Relaxed structures: Ge4SSe2Te

A uniaxial stress strained Ge4SSe2Te along [100]. Positive strain is tensile. Indices refer to the conventional cell of the ordered crystal (Pm). The atoms and the rest of the lattice relaxed, so that the only stress is the imposed one.

Ge4SSe2Te (Pm), -2% uniaxial strain along [100], relaxed in rev-vdW-DF2 (VASP):
{"group": "Pm", "cell": {"a": 4.374, "b": 3.951, "c": 11.162, "beta": 90.41}, "sites": [["Ge", "1a", 0.5633, 0, 0.3536], ["Ge", "1a", 0.8954, 0, 0.8822], ["Ge", "1b", 0.1496, 0.5, 0.1135], ["Ge", "1b", 0.385, 0.5, 0.6333], ["S", "1a", 0.5036, 0, 0.1395], ["Se", "1a", 0.9941, 0, 0.6554], ["Se", "1b", 0.5047, 0.5, 0.8618], ["Te", "1b", 0.0043, 0.5, 0.3606]]}

Ge4SSe2Te (Pm), -1% uniaxial strain along [100], relaxed in rev-vdW-DF2 (VASP):
{"group": "Pm", "cell": {"a": 4.418, "b": 3.935, "c": 11.133, "beta": 90.44}, "sites": [["Ge", "1a", 0.5648, 0, 0.3547], ["Ge", "1a", 0.8936, 0, 0.8833], ["Ge", "1b", 0.1512, 0.5, 0.1124], ["Ge", "1b", 0.3832, 0.5, 0.6325], ["S", "1a", 0.5018, 0, 0.1399], ["Se", "1a", 0.9963, 0, 0.656], ["Se", "1b", 0.5069, 0.5, 0.8614], ["Te", "1b", 0.0022, 0.5, 0.3597]]}

Ge4SSe2Te (Pm), +1% uniaxial strain along [100], relaxed in rev-vdW-DF2 (VASP):
{"group": "Pm", "cell": {"a": 4.508, "b": 3.904, "c": 11.07, "beta": 90.57}, "sites": [["Ge", "1a", 0.5693, 0, 0.3571], ["Ge", "1a", 0.8902, 0, 0.8851], ["Ge", "1b", 0.1552, 0.5, 0.1104], ["Ge", "1b", 0.3775, 0.5, 0.6309], ["S", "1a", 0.4991, 0, 0.1409], ["Se", "1a", 0.9986, 0, 0.6569], ["Se", "1b", 0.5107, 0.5, 0.8607], ["Te", "1b", 0.9994, 0.5, 0.3581]]}

Ge4SSe2Te (Pm), +2% uniaxial strain along [100], relaxed in rev-vdW-DF2 (VASP):
{"group": "Pm", "cell": {"a": 4.552, "b": 3.891, "c": 11.047, "beta": 90.55}, "sites": [["Ge", "1a", 0.5708, 0, 0.3579], ["Ge", "1a", 0.8884, 0, 0.8859], ["Ge", "1b", 0.1566, 0.5, 0.1097], ["Ge", "1b", 0.3761, 0.5, 0.6303], ["S", "1a", 0.4974, 0, 0.1412], ["Se", "1a", 0.0009, 0, 0.6574], ["Se", "1b", 0.5126, 0.5, 0.8603], ["Te", "1b", 0.9973, 0.5, 0.3573]]}

Ge4SSe2Te (Pm), +2% uniaxial strain along [100], other dimensions held, relaxed in rev-vdW-DF2 (VASP):
{"group": "Pm", "cell": {"a": 4.552, "b": 3.92, "c": 11.103, "beta": 90.46}, "sites": [["Ge", "1a", 0.5702, 0, 0.3566], ["Ge", "1a", 0.8885, 0, 0.8845], ["Ge", "1b", 0.1562, 0.5, 0.111], ["Ge", "1b", 0.3775, 0.5, 0.6318], ["S", "1a", 0.4962, 0, 0.1412], ["Se", "1a", 0.0022, 0, 0.6574], ["Se", "1b", 0.5129, 0.5, 0.8603], ["Te", "1b", 0.9963, 0.5, 0.3572]]}
